Relaxed structures: K4Ag2SbBi

One point defect at a time was put into K4Ag2SbBi: Ag vacancy; Sb vacancy. The perfect cell has 32 atoms. Its lattice was held, and the atoms relaxed.

K4Ag2SbBi (Amm2), relaxed in r2SCAN+D3(BJ):
{"group": "Amm2", "cell": {"a": 6.228, "b": 10.431, "c": 8.33}, "sites": [["Ag", "4c", 0.2519, 0, 0.3432], ["Bi", "2a", 0, 0, 0.6169], ["K", "4d", 0, 0.1708, 0.9988], ["K", "4e", 0.5, 0.1744, 0.7024], ["Sb", "2b", 0.5, 0, 0.0781]]}

A neutral Ag vacancy in K4Ag2SbBi (Amm2), 32-atom cell, relaxed in r2SCAN:
31
Lattice="-6.3138 0 8.3957 -6.3138 0 -8.3957 0 -10.5697 0" pbc="T T T"
Bi -6.352 0 -5.108
K -6.34 -7.067 -4.221
K -6.34 -3.503 -4.221
Ag -8.064 0 -2.961
K -9.472 -7.122 -1.695
K -3.125 -7.125 -1.678
K -9.472 -3.447 -1.695
K -3.125 -3.444 -1.678
Bi -6.31 -5.285 -0.964
Sb -9.478 0 -0.667
Sb -3.076 0 -0.656
K -6.288 -8.795 -0.061
K -6.288 -1.775 -0.061
K -12.596 -8.753 0.036
K -12.596 -1.817 0.036
Ag -11.025 -5.285 1.315
Ag -7.905 -5.285 1.314
Ag -4.725 -5.285 1.312
Ag -1.6 -5.285 1.313
K -9.477 -8.738 2.524
K -3.191 -8.721 2.496
K -9.477 -1.832 2.524
K -3.191 -1.849 2.496
Bi -6.335 0 3.23
Sb -9.47 -5.285 3.524
Sb -3.167 -5.285 3.518
K -6.315 -7.084 4.197
K -6.315 -3.486 4.197
Ag -4.746 0 5.52
Ag -7.784 0 5.602
Bi -6.305 -5.285 7.441

A neutral Ag vacancy in K4Ag2SbBi (Amm2), 32-atom cell, relaxed in PBEsol:
31
Lattice="-6.2414 0 8.2633 -6.2414 0 -8.2633 0 -10.5085 0" pbc="T T T"
Bi -6.274 0 -5.026
K -6.269 -7.033 -4.169
K -6.269 -3.476 -4.169
Ag -7.982 0 -2.91
K -9.365 -7.091 -1.657
K -9.365 -3.418 -1.657
K -3.087 -7.091 -1.639
K -3.087 -3.418 -1.639
Bi -6.238 -5.254 -0.967
Sb -9.376 0 -0.636
Sb -3.042 0 -0.641
K -6.216 -8.735 -0.077
K -6.216 -1.773 -0.077
K -12.454 -8.695 0.03
K -12.454 -1.814 0.03
Ag -10.898 -5.254 1.296
Ag -7.814 -5.254 1.294
Ag -4.672 -5.254 1.291
Ag -1.581 -5.254 1.292
K -9.368 -8.678 2.498
K -3.152 -8.664 2.465
K -9.368 -1.831 2.498
K -3.152 -1.845 2.465
Bi -6.26 0 3.157
Sb -9.36 -5.254 3.484
Sb -3.131 -5.254 3.476
K -6.24 -7.053 4.118
K -6.24 -3.456 4.118
Ag -4.695 0 5.435
Ag -7.686 0 5.512
Bi -6.232 -5.254 7.308

A neutral Ag vacancy in K4Ag2SbBi (Amm2), 32-atom cell, relaxed in r2SCAN+D3(BJ):
31
Lattice="-6.2285 0 8.3296 -6.2285 0 -8.3296 0 -10.4311 0" pbc="T T T"
K -6.199 -8.63 -8.282
K -6.199 -1.801 -8.282
Bi -6.246 0 -5.073
K -6.251 -6.982 -4.172
K -6.251 -3.449 -4.172
Ag -7.943 0 -2.93
K -9.345 -7.035 -1.687
K -3.088 -7.04 -1.68
K -9.345 -3.396 -1.687
K -3.088 -3.391 -1.68
Bi -6.224 -5.216 -0.979
Sb -9.352 0 -0.641
Sb -3.048 0 -0.645
K -6.203 -8.673 -0.052
K -6.203 -1.758 -0.052
Ag -10.883 -5.216 1.303
Ag -7.795 -5.216 1.304
Ag -4.663 -5.216 1.304
Ag -1.574 -5.216 1.302
K -9.349 -8.617 2.497
K -3.144 -8.601 2.47
K -9.349 -1.814 2.497
K -3.144 -1.83 2.47
Bi -6.248 0 3.178
Sb -9.344 -5.216 3.515
Sb -3.122 -5.216 3.513
K -6.229 -6.999 4.173
K -6.229 -3.432 4.173
Ag -7.693 0 5.543
Ag -4.685 0 5.475
Bi -6.223 -5.216 7.355

A neutral Sb vacancy in K4Ag2SbBi (Amm2), 32-atom cell, spin-polarized, relaxed in r2SCAN:
{"group": "Amm2", "cell": {"a": 10.57, "b": 12.628, "c": 16.791}, "sites": [["Ag", "4d", 0, 0.1092, 0.5773], ["Ag", "4d", 0, 0.1355, 0.0815], ["Ag", "4e", 0.5, 0.1207, 0.8286], ["Ag", "4e", 0.5, 0.1263, 0.3268], ["Bi", "4d", 0, 0.2487, 0.9398], ["Bi", "4e", 0.5, 0.2452, 0.6921], ["K", "4c", 0.1706, 0, 0.3998], ["K", "4c", 0.174, 0, 0.9104], ["K", "4c", 0.3163, 0, 0.6451], ["K", "4c", 0.3279, 0, 0.1505], ["K", "8f", 0.1708, 0.2469, 0.2495], ["K", "8f", 0.3291, 0.2491, 0.4985], ["Sb", "2a", 0, 0, 0.2062], ["Sb", "2b", 0.5, 0, 0.4567], ["Sb", "2b", 0.5, 0, 0.9621]]}

A neutral Sb vacancy in K4Ag2SbBi (Amm2), 32-atom cell, spin-polarized, relaxed in PBEsol:
{"group": "Amm2", "cell": {"a": 10.508, "b": 12.483, "c": 16.527}, "sites": [["Ag", "4d", 0, 0.1101, 0.5772], ["Ag", "4d", 0, 0.1356, 0.0823], ["Ag", "4e", 0.5, 0.1212, 0.8286], ["Ag", "4e", 0.5, 0.1266, 0.3269], ["Bi", "4d", 0, 0.2485, 0.9395], ["Bi", "4e", 0.5, 0.2453, 0.691], ["K", "4c", 0.1717, 0, 0.4004], ["K", "4c", 0.1752, 0, 0.9107], ["K", "4c", 0.3168, 0, 0.6455], ["K", "4c", 0.3269, 0, 0.1511], ["K", "8f", 0.1721, 0.2466, 0.2489], ["K", "8f", 0.3284, 0.2491, 0.4978], ["Sb", "2a", 0, 0, 0.2076], ["Sb", "2b", 0.5, 0, 0.4575], ["Sb", "2b", 0.5, 0, 0.9626]]}

A neutral Sb vacancy in K4Ag2SbBi (Amm2), 32-atom cell, spin-polarized, relaxed in r2SCAN+D3(BJ):
{"group": "Amm2", "cell": {"a": 10.431, "b": 12.457, "c": 16.659}, "sites": [["Ag", "4d", 0, 0.1107, 0.5793], ["Ag", "4d", 0, 0.1352, 0.0815], ["Ag", "4e", 0.5, 0.1213, 0.8286], ["Ag", "4e", 0.5, 0.1262, 0.3269], ["Bi", "4d", 0, 0.2487, 0.9386], ["Bi", "4e", 0.5, 0.2454, 0.6908], ["K", "4c", 0.1714, 0, 0.3994], ["K", "4c", 0.1746, 0, 0.9079], ["K", "4c", 0.3144, 0, 0.6449], ["K", "4c", 0.327, 0, 0.15], ["K", "8f", 0.1709, 0.248, 0.2496], ["K", "8f", 0.3282, 0.2492, 0.4994], ["Sb", "2a", 0, 0, 0.2078], ["Sb", "2b", 0.5, 0, 0.4585], ["Sb", "2b", 0.5, 0, 0.9632]]}
